Relaxed structures: Fe3Si

Films of Fe3Si with (0001) faces were cut to different thicknesses. Each has the bulk's composition, and bare surfaces. The in-plane lattice was held at the bulk's, and all atoms relaxed.

Fe3Si (P63/mmc), spin-polarized, relaxed in rVV10 (our DFT code):
{"group": "P6_3/mmc", "cell": {"a": 5.008, "c": 4.137}, "sites": [["Fe", "6h", 0.1667, 0.3334, 0.75], ["Si", "2c", "1/3", "2/3", 0.25]]}

Fe3Si (P63/mmc), spin-polarized, relaxed in r2SCAN (our DFT code) (doubtful):
{"group": "P6_3/mmc", "cell": {"a": 5.052, "c": 4.156}, "sites": [["Fe", "6h", 0.1647, 0.3294, 0.75], ["Si", "2c", "1/3", "2/3", 0.25]]}

The (0001) surface of Fe3Si (P63/mmc), 4.1 Å film, spin-polarized, relaxed in PBEsol (VASP):
8
Lattice="4.9074 0 0 -2.4537 4.2499 0 0 0 15.0264" pbc="T T F"
Si 0 2.833 6.358
Fe 1.233 0.712 6.557
Fe 3.675 0.712 6.557
Fe 2.454 2.826 6.557
Fe 0 1.423 8.47
Fe -1.221 3.538 8.47
Fe 1.221 3.538 8.47
Si 2.454 1.417 8.668

The (0001) surface of Fe3Si (P63/mmc), 4.1 Å film, spin-polarized, relaxed in rVV10 (our DFT code):
8
Lattice="5.0077 0 0 -2.5038 4.3368 0 0 0 15.0264" pbc="T T F"
Si 0 2.891 6.319
Fe 1.261 0.728 6.536
Fe 3.747 0.728 6.536
Fe 2.504 2.881 6.536
Fe 0 1.456 8.491
Fe -1.243 3.609 8.491
Fe 1.243 3.609 8.491
Si 2.504 1.446 8.707

The (0001) surface of Fe3Si (P63/mmc), 4.1 Å film, spin-polarized, relaxed in r2SCAN (our DFT code) (doubtful):
8
Lattice="5.0511 0 0 -2.5255 4.3744 0 0 0 15.0264" pbc="T T F"
Si 0 2.916 6.335
Fe 1.27 0.733 6.508
Fe 3.781 0.733 6.508
Fe 2.526 2.908 6.508
Fe 0 1.466 8.518
Fe -1.256 3.641 8.518
Fe 1.256 3.641 8.518
Si 2.526 1.458 8.692

The (0001) surface of Fe3Si (P63/mmc), 6.1 Å film, spin-polarized, relaxed in PBEsol (VASP):
12
Lattice="4.9074 0 0 -2.4537 4.2499 0 0 0 17.0528" pbc="T T F"
Si 0 2.833 6.399
Fe 1.221 0.705 6.525
Fe 3.686 0.705 6.525
Fe 2.454 2.84 6.525
Fe 0 1.421 8.526
Si 2.454 1.417 8.526
Fe -1.223 3.539 8.526
Fe 1.223 3.539 8.526
Fe 1.221 0.705 10.528
Fe 3.686 0.705 10.528
Fe 2.454 2.84 10.528
Si 0 2.833 10.653

The (0001) surface of Fe3Si (P63/mmc), 6.1 Å film, spin-polarized, relaxed in rVV10 (our DFT code):
12
Lattice="5.0077 0 0 -2.5038 4.3368 0 0 0 17.0528" pbc="T T F"
Si 0 2.891 6.341
Fe 1.246 0.719 6.49
Fe 3.762 0.719 6.49
Fe 2.504 2.898 6.49
Fe 0 1.446 8.526
Si 2.504 1.446 8.526
Fe -1.251 3.614 8.526
Fe 1.251 3.614 8.526
Fe 1.246 0.719 10.562
Fe 3.762 0.719 10.562
Fe 2.504 2.898 10.562
Si 0 2.891 10.712

The (0001) surface of Fe3Si (P63/mmc), 6.1 Å film, spin-polarized, relaxed in r2SCAN (our DFT code) (doubtful):
12
Lattice="5.0511 0 0 -2.5255 4.3744 0 0 0 17.0528" pbc="T T F"
Si 0 2.916 6.295
Fe 1.272 0.734 6.462
Fe 3.779 0.734 6.462
Fe 2.526 2.906 6.462
Fe 0 1.423 8.526
Si 2.526 1.458 8.526
Fe -1.294 3.663 8.526
Fe 1.294 3.663 8.526
Fe 1.272 0.734 10.591
Fe 3.779 0.734 10.591
Fe 2.526 2.906 10.591
Si 0 2.916 10.758

The (0001) surface of Fe3Si (P63/mmc), 8.1 Å film, spin-polarized, relaxed in PBEsol (VASP):
16
Lattice="4.9074 0 0 -2.4537 4.2499 0 0 0 19.0791" pbc="T T F"
Si 0 2.833 6.374
Fe 1.225 0.707 6.52
Fe 3.683 0.707 6.52
Fe 2.454 2.836 6.52
Fe 0 1.421 8.504
Si 2.454 1.417 8.54
Fe -1.223 3.54 8.504
Fe 1.223 3.54 8.504
Si 0 2.833 10.539
Fe 1.23 0.71 10.576
Fe 3.677 0.71 10.576
Fe 2.454 2.829 10.576
Fe 0 1.414 12.56
Fe -1.229 3.543 12.56
Fe 1.229 3.543 12.56
Si 2.454 1.417 12.705

The (0001) surface of Fe3Si (P63/mmc), 8.1 Å film, spin-polarized, relaxed in rVV10 (our DFT code):
16
Lattice="5.0077 0 0 -2.5038 4.3368 0 0 0 19.0791" pbc="T T F"
Si 0 2.891 6.304
Fe 1.254 0.724 6.471
Fe 3.753 0.724 6.471
Fe 2.504 2.888 6.471
Fe 0 1.446 8.479
Si 2.504 1.446 8.542
Fe -1.252 3.614 8.479
Fe 1.252 3.614 8.479
Si 0 2.891 10.537
Fe 1.252 0.723 10.6
Fe 3.756 0.723 10.6
Fe 2.504 2.891 10.6
Fe 0 1.448 12.608
Fe -1.249 3.613 12.608
Fe 1.249 3.613 12.608
Si 2.504 1.446 12.775

The (0001) surface of Fe3Si (P63/mmc), 8.1 Å film, spin-polarized, relaxed in r2SCAN (our DFT code) (doubtful):
16
Lattice="5.0511 0 0 -2.5255 4.3744 0 0 0 19.0791" pbc="T T F"
Si 0 2.916 6.269
Fe 1.269 0.733 6.443
Fe 3.782 0.733 6.443
Fe 2.526 2.909 6.443
Fe 0 1.425 8.49
Si 2.526 1.458 8.523
Fe -1.292 3.662 8.49
Fe 1.292 3.662 8.49
Fe 1.234 0.712 10.589
Fe 3.817 0.712 10.589
Si 0 2.916 10.556
Fe 2.526 2.95 10.589
Fe 0 1.465 12.636
Fe -1.257 3.642 12.636
Fe 1.257 3.642 12.636
Si 2.526 1.458 12.81
